Tetragonal CsNa2NbO4 from first principles

CsNa2NbO4 was built from KNa2VO4 (I-42m) by replacing K by Cs, then replacing V by Nb.

How was it computed?
Structure relaxed by PBEsol in the program VASP. Relaxed separately: the hybrid HSE06 (VASP), the machine-learned potential PET-MAD-S 1.6 and r2SCAN (GPAW).

Computing times, on virtual CPUs of a shared Intel Xeon server
Method | k-points | One run
PBEsol (VASP) | 6×6×6 | not given
r2SCAN (GPAW) | 6×6×6 | 4.2 min on 6 CPUs
DD-RSH-CAM (VASP) | 3×3×3 | not given
HSE06 (VASP) | 3×3×3 | not given
PET-MAD-S 1.6 | n/a | under 1 s on 1 CPU
One run is the wall time to compute the 8-atom cell from scratch, at fixed geometry with those k-points, plus any analysis of its bands, orbitals and charges, which differs between methods. One run of DD-RSH-CAM (VASP) leaves out the run for its permittivity. Semilocal runs correct the energies, forces and stresses of HSE06 (VASP) for a coarse k-mesh, and a single run's time leaves them out.

The HSE06 k-mesh is coarse, which can put its gap about 0.05 eV off.

Where are the atoms?
The crystal is tetragonal, I-42m (No. 121), with a = 5.993 Å, c = 7.888 Å. Its sites are O 8i (0.178, 0.178, 0.362); Na 4d (0, 1/2, 1/4); Cs 2a (0, 0, 0); Nb 2b (0, 0, 1/2). Cs has 8 O at 2.94 to 3.23 Å; Na has 4 O at 2.38 Å; Nb has 4 O at 1.86 Å.

What does the calculation predict?
Band gap (eV): PBEsol gives 3.91, HSE06 gives 5.44, r2SCAN gives 4.53
Formation energy (eV/atom): PBEsol gives −2.250, HSE06 gives −2.281, r2SCAN gives −2.395
Volume per atom (Å³): PBEsol gives 17.71, HSE06 gives 18.18, PET-MAD-S 1.6 gives 17.79, r2SCAN gives 17.91
Mean static permittivity: PBEsol gives 6.9
Bulk modulus (GPa): PBEsol gives 41, PET-MAD-S 1.6 gives 43
Harmonic-mean electron mass (m_e): PBEsol gives 0.613, HSE06 gives 0.605, r2SCAN gives 0.629
Long-wavelength refractive index: PBEsol gives 1.74

In PBEsol the gap is nearly direct; the valence edge is mainly O p; the conduction edge is mainly Na s and O s. The hybrid DD-RSH-CAM in the program VASP disagrees on the band gap, giving 7.46 eV. TASK in the program GPAW has no result, as it didn't converge within the allowed steps.

What is known of its stability?
At 0 K, PBEsol finds no imaginary vibration at the zone centre.